Relaxed structures: EuAg4In8

In EuAg4In8, one Ag atom in 8 was replaced by Li or Au. All runs used one cell of 26 atoms, in which the atoms and the lattice relaxed.

EuAg4In8 (C2/m), spin-polarized, relaxed in PBEsol:
{"group": "C2/m", "cell": {"a": 11.474, "b": 9.921, "c": 5.794, "beta": 119.91}, "sites": [["Ag", "4e", 0.25, 0.25, 0], ["Ag", "4f", 0.25, 0.25, 0.5], ["Eu", "2a", 0, 0, 0], ["In", "4g", 0, 0.3456, 0], ["In", "4h", 0, 0.2136, 0.5], ["In", "4i", 0.1545, 0.5, 0.6536], ["In", "4i", 0.2137, 0, 0.7143]]}

EuAg4In8 (C2/m), spin-polarized, relaxed in r2SCAN:
{"group": "C2/m", "cell": {"a": 11.609, "b": 10.005, "c": 5.88, "beta": 120.15}, "sites": [["Ag", "4e", 0.25, 0.25, 0], ["Ag", "4f", 0.25, 0.25, 0.5], ["Eu", "2a", 0, 0, 0], ["In", "4g", 0, 0.346, 0], ["In", "4h", 0, 0.2149, 0.5], ["In", "4i", 0.1542, 0.5, 0.6533], ["In", "4i", 0.2149, 0, 0.7151]]}

EuAg4In8 (C2/m), spin-polarized, relaxed in HSEsol:
{"group": "C2/m", "cell": {"a": 11.501, "b": 9.909, "c": 5.81, "beta": 120.02}, "sites": [["Ag", "4e", 0.25, 0.25, 0], ["Ag", "4f", 0.25, 0.25, 0.5], ["Eu", "2a", 0, 0, 0], ["In", "4g", 0, 0.3467, 0], ["In", "4h", 0, 0.2153, 0.5], ["In", "4i", 0.1536, 0.5, 0.653], ["In", "4i", 0.2151, 0, 0.7153]]}

EuAg4In8 (C2/m), spin-polarized, relaxed in HSE06:
{"group": "C2/m", "cell": {"a": 11.695, "b": 10.084, "c": 5.901, "beta": 120.13}, "sites": [["Ag", "4e", 0.25, 0.25, 0], ["Ag", "4f", 0.25, 0.25, 0.5], ["Eu", "2a", 0, 0, 0], ["In", "4g", 0, 0.3472, 0], ["In", "4h", 0, 0.2149, 0.5], ["In", "4i", 0.1526, 0.5, 0.6513], ["In", "4i", 0.2155, 0, 0.7152]]}

Li substituting for Ag in EuAg4In8 (C2/m), 1 in 8, spin-polarized, relaxed in PBEsol:
26
Lattice="-4.949 -4.969 -2.9195 4.9514 -4.9835 -2.8987 -4.9247 -4.9284 8.6475" pbc="T T T"
In 0.031 -7.785 -2.95
In -2.11 -9.937 -2.94
In -1.54 -4.96 -2.891
Ag -2.429 -7.484 -1.47
Li -2.474 -2.484 -1.46
Ag 2.476 -2.492 -1.449
In -2.818 -4.942 -0.056
In -3.405 -9.934 -0.033
In -4.929 -7.07 -0.042
In 0.023 -6.512 -0.012
In -0.003 -3.432 -0.015
Eu 0 0 0
Ag -2.477 -12.417 1.445
Ag -2.461 -7.44 1.415
Ag -2.446 -2.464 1.385
In -4.919 -11.449 2.844
In -4.945 -8.369 2.842
In -2.105 -9.939 2.885
In 0.007 -7.811 2.872
Eu -4.937 -4.949 2.864
In -1.517 -4.947 2.863
Ag -2.493 -7.397 4.299
Ag -2.462 -2.464 4.324
In -3.383 -9.921 5.721
In -4.953 -7.096 5.779
In -2.813 -4.944 5.77

Li substituting for Ag in EuAg4In8 (C2/m), 1 in 8, spin-polarized, relaxed in r2SCAN:
26
Lattice="-4.9888 -5.0104 -2.9581 4.991 -5.0247 -2.9374 -4.9648 -4.9862 8.791" pbc="T T T"
In -2.149 -10.023 -2.975
In 0.028 -7.831 -2.986
In -1.551 -5 -2.922
Ag -2.444 -7.557 -1.479
Li -2.494 -2.505 -1.479
Ag 2.495 -2.512 -1.469
In -3.438 -10.025 -0.018
In -4.97 -7.146 -0.031
In 0.022 -6.569 0.004
In -2.831 -4.987 -0.049
In -0.006 -3.467 -0.009
Eu 0 0 0
Ag -2.481 -7.511 1.448
Ag -2.466 -2.488 1.41
Ag -2.497 -12.534 1.485
In -4.957 -11.554 2.904
In -2.132 -10.035 2.945
In -4.985 -8.453 2.891
In 0.007 -7.875 2.927
Eu -4.977 -4.998 2.916
In -1.525 -4.997 2.914
Ag -2.519 -7.464 4.374
Ag -2.482 -2.493 4.396
In -3.412 -10.021 5.818
In -4.991 -7.19 5.882
In -2.814 -4.998 5.87

Li substituting for Ag in EuAg4In8 (C2/m), 1 in 8, spin-polarized, relaxed in HSEsol:
26
Lattice="-4.9432 -4.9728 -2.9206 4.9492 -4.9875 -2.9056 -4.9257 -4.9417 8.6786" pbc="T T T"
In 0.031 -7.773 -2.952
In -2.132 -9.946 -2.942
In -1.526 -4.961 -2.891
Ag -2.425 -7.492 -1.466
Li -2.472 -2.486 -1.46
Ag 2.475 -2.494 -1.453
In -2.799 -4.946 -0.052
In -3.415 -9.943 -0.025
In -4.927 -7.09 -0.033
In 0.021 -6.512 -0.002
In -0.005 -3.446 -0.01
Eu 0 0 0
Ag -2.46 -7.451 1.426
Ag -2.446 -2.471 1.393
Ag -2.474 -12.431 1.459
In -4.915 -11.456 2.862
In -2.12 -9.956 2.904
In -4.941 -8.39 2.855
In 0.007 -7.812 2.886
Eu -4.934 -4.957 2.879
In -1.505 -4.959 2.877
Ag -2.495 -7.411 4.318
Ag -2.463 -2.471 4.339
In -3.394 -9.941 5.743
In -4.951 -7.129 5.804
In -2.788 -4.956 5.794

Li substituting for Ag in EuAg4In8 (C2/m), 1 in 8, spin-polarized, relaxed in HSE06:
26
Lattice="-5.0292 -5.0477 -2.9666 5.0282 -5.0592 -2.9453 -5.0044 -5.028 8.8235" pbc="T T T"
In -2.172 -10.097 -2.983
In 0.026 -7.881 -2.997
In -1.552 -5.035 -2.93
Ag -2.464 -7.61 -1.482
Li -2.515 -2.524 -1.483
Ag 2.514 -2.53 -1.473
In -2.854 -5.023 -0.05
In -3.478 -10.099 -0.014
In -5.011 -7.21 -0.029
In 0.02 -6.601 0.008
In -0.009 -3.506 -0.01
Eu 0 0 0
Ag -2.485 -2.507 1.413
Ag -2.52 -12.628 1.499
Ag -2.503 -7.567 1.456
In -4.996 -11.629 2.921
In -5.025 -8.534 2.904
In 0.005 -7.925 2.94
Eu -5.017 -5.038 2.928
In -1.528 -5.036 2.926
In -2.152 -10.112 2.962
Ag -2.541 -7.525 4.393
Ag -2.502 -2.514 4.412
In -3.453 -10.1 5.842
In -5.032 -7.254 5.909
In -2.833 -5.038 5.894

Au substituting for Ag in EuAg4In8 (C2/m), 1 in 8, spin-polarized, relaxed in PBEsol:
26
Lattice="-4.9632 -4.9888 -2.9191 4.9597 -4.983 -2.923 -4.9677 -4.9345 8.672" pbc="T T T"
In -2.125 -9.958 -2.943
In -0.007 -7.838 -2.921
In 1.53 -4.989 -2.918
Ag 2.467 -7.467 -1.464
Ag -2.498 -7.448 -1.489
Au -2.482 -2.494 -1.46
Ag 2.48 -2.491 -1.461
In -3.435 -9.943 -0.048
In -4.968 -7.106 -0.039
In -0.011 -6.503 -0.028
In -2.849 -4.97 -0.015
In -0.01 -3.431 -0.026
Eu 0 0 0
Ag -2.486 -7.453 1.415
In -2.122 -9.936 2.845
In -4.962 -11.475 2.856
In -4.961 -8.404 2.858
In -0.004 -7.8 2.869
Eu -4.965 -4.962 2.876
In -1.536 -4.964 2.878
Ag -2.473 -7.458 4.319
Ag -7.438 -7.44 4.294
Ag -2.484 -2.467 4.336
In -6.501 -9.917 5.748
In -4.965 -7.069 5.751
In -2.847 -4.948 5.773

Au substituting for Ag in EuAg4In8 (C2/m), 1 in 8, spin-polarized, relaxed in r2SCAN:
26
Lattice="-5.0073 -5.0318 -2.9556 5.001 -5.0218 -2.9621 -5.0147 -4.987 8.8026" pbc="T T T"
In -2.159 -10.042 -2.974
In -0.006 -7.895 -2.962
In 1.538 -5.033 -2.953
Ag -2.523 -7.507 -1.505
Ag 2.482 -7.532 -1.471
Au -2.504 -2.516 -1.478
Ag 2.501 -2.511 -1.481
In -3.474 -10.029 -0.041
In -5.012 -7.179 -0.031
In -0.015 -6.553 -0.024
In -2.86 -5.01 -0.011
In -0.015 -3.46 -0.026
Eu 0 0 0
Ag -2.511 -7.52 1.442
In -5.006 -11.581 2.911
In -2.161 -10.031 2.896
In -5.006 -8.488 2.909
In -0.009 -7.861 2.915
Eu -5.011 -5.009 2.923
In -1.547 -5.012 2.926
Ag -7.503 -7.508 4.356
Ag -2.498 -7.534 4.39
Ag -2.507 -2.493 4.401
In -6.559 -10.007 5.838
In -5.015 -7.146 5.846
In -2.862 -4.999 5.859

Au substituting for Ag in EuAg4In8 (C2/m), 1 in 8, spin-polarized, relaxed in HSEsol:
26
Lattice="-4.9598 -4.9903 -2.9201 4.9515 -4.9794 -2.9247 -4.965 -4.9493 8.6991" pbc="T T T"
In -2.142 -9.959 -2.935
In -0.008 -7.826 -2.924
In 1.516 -4.989 -2.921
Ag 2.463 -7.462 -1.462
Ag -2.5 -7.45 -1.485
Au -2.48 -2.495 -1.46
Ag 2.476 -2.49 -1.462
In -3.447 -9.95 -0.035
In -4.964 -7.126 -0.027
In -0.014 -6.494 -0.026
In -2.832 -4.971 -0.008
In -0.015 -3.44 -0.025
Eu 0 0 0
Ag -2.487 -7.459 1.427
In -4.959 -11.479 2.879
In -2.141 -9.948 2.863
In -4.959 -8.425 2.88
In -0.009 -7.793 2.881
Eu -4.962 -4.97 2.89
In -1.527 -4.969 2.89
Ag -7.437 -7.457 4.317
Ag -2.473 -7.469 4.339
Ag -2.483 -2.475 4.35
In -6.489 -9.93 5.775
In -4.966 -7.093 5.779
In -2.832 -4.96 5.79

Au substituting for Ag in EuAg4In8 (C2/m), 1 in 8, spin-polarized, relaxed in HSE06:
26
Lattice="-5.0491 -5.0674 -2.9643 5.0365 -5.0544 -2.965 -5.0498 -5.0287 8.828" pbc="T T T"
In -2.177 -10.112 -2.978
In -0.007 -7.943 -2.971
In 1.536 -5.067 -2.962
Ag -2.544 -7.564 -1.506
Ag 2.507 -7.576 -1.482
Au -2.525 -2.534 -1.482
Ag 2.518 -2.527 -1.483
In -3.515 -10.104 -0.034
In -5.051 -7.241 -0.026
In -0.014 -6.585 -0.021
In -2.885 -5.046 -0.012
In -0.017 -3.501 -0.029
Eu 0 0 0
Ag -2.531 -7.575 1.449
In -5.046 -11.649 2.927
In -2.178 -10.105 2.911
In -5.049 -8.566 2.92
In -0.011 -7.91 2.924
Eu -5.049 -5.048 2.932
In -1.548 -5.046 2.933
Ag -7.57 -7.575 4.381
Ag -2.519 -7.586 4.404
Ag -2.525 -2.514 4.414
In -6.598 -10.083 5.861
In -5.055 -7.208 5.869
In -2.885 -5.038 5.877
